Relaxed structures: Ta2O5

In Ta2O5, one Ta atom in 8 was replaced by Nb, Sn or W. All runs used one cell of 28 atoms, in which the atoms and the lattice relaxed.

Nb substituting for Ta in Ta2O5 (Cmmm), 1 in 8, relaxed in PBEsol (VASP):
28
Lattice="0 -7.727 0 1.9739 -3.8635 6.495 -7.6868 3.8635 0.0583" pbc="T T T"
O -0.955 0 0.847
O -4.798 -3.863 0.871
O -0.954 -3.863 0.881
O -4.797 0 0.875
O -2.877 -5.796 1.321
O -2.877 -1.931 1.321
Ta -6.715 -3.863 1.384
Ta -2.866 -3.863 1.371
O -6.706 -1.933 1.379
Ta -6.724 0 1.396
Ta -2.876 0 1.372
O -6.706 1.933 1.379
O 0.982 -7.727 3.245
O -2.851 -7.727 3.274
O -2.877 -3.863 3.276
O 0.988 -3.863 3.253
Nb 1 -7.727 5.123
Ta 0.998 -3.863 5.146
O 1.014 -9.648 5.212
Ta -2.833 -7.727 5.179
O -2.841 -5.796 5.221
O 1.014 -5.806 5.212
Ta -2.849 -3.863 5.179
O -2.841 -1.931 5.221
O -4.759 -7.727 5.702
O -0.909 -7.727 5.673
O -4.763 -3.863 5.716
O -0.915 -3.863 5.661

Sn substituting for Ta in Ta2O5 (Cmmm), 1 in 8, spin-polarized, relaxed in PBEsol (VASP):
28
Lattice="0 -7.7518 0 1.9851 -3.8759 6.5266 -7.7209 3.8759 0.0556" pbc="T T T"
O -0.967 0 0.845
O -4.826 -3.876 0.891
O -0.965 -3.876 0.903
O -4.804 0 0.907
O -6.742 -1.932 1.303
O -6.742 1.932 1.303
O -2.893 -5.816 1.372
Ta -6.752 -3.876 1.417
Ta -2.898 -3.876 1.38
O -2.893 -1.936 1.372
Ta -6.739 0 1.403
Ta -2.878 0 1.385
O 0.97 -7.752 3.189
O -2.847 -7.752 3.295
O -2.881 -3.876 3.299
O -6.728 0 3.298
O 1 -9.73 5.193
Ta -2.853 -7.752 5.201
Sn 1.007 -7.752 5.193
O -2.826 -5.814 5.239
O 1 -5.773 5.193
Ta -2.85 -3.876 5.198
Ta 1.011 -3.876 5.169
O -2.826 -1.938 5.239
O -4.772 -7.752 5.703
O -0.92 -3.876 5.729
O -0.974 -7.752 5.768
O -4.713 -3.876 5.76

W substituting for Ta in Ta2O5 (Cmmm), 1 in 8, relaxed in PBEsol (VASP):
28
Lattice="0 -7.7149 0 1.9694 -3.8574 6.4875 -7.6669 3.8574 0.0574" pbc="T T T"
O -0.951 -3.857 0.809
O -4.772 -3.857 0.872
O -4.802 0 0.863
O -0.95 0 0.865
O -2.863 -5.786 1.314
O -2.863 -1.929 1.314
Ta -6.692 -3.857 1.403
Ta -2.855 -3.857 1.381
O -6.705 -1.931 1.393
Ta -6.703 0 1.424
Ta -2.871 0 1.373
O -6.705 1.931 1.393
O -6.663 -3.857 3.348
O -2.828 -3.857 3.27
O 0.981 -3.857 3.255
O -2.876 0 3.272
W 1.003 -7.715 5.142
O 1.002 -9.615 5.169
Ta -2.835 -7.715 5.176
O -2.834 -5.786 5.211
O 1.002 -5.815 5.169
Ta -2.834 -3.857 5.181
Ta 0.999 -3.857 5.16
O -2.834 -1.929 5.211
O -0.872 -7.715 5.624
O -4.744 -7.715 5.715
O -4.787 -3.857 5.658
O -0.913 -3.857 5.663
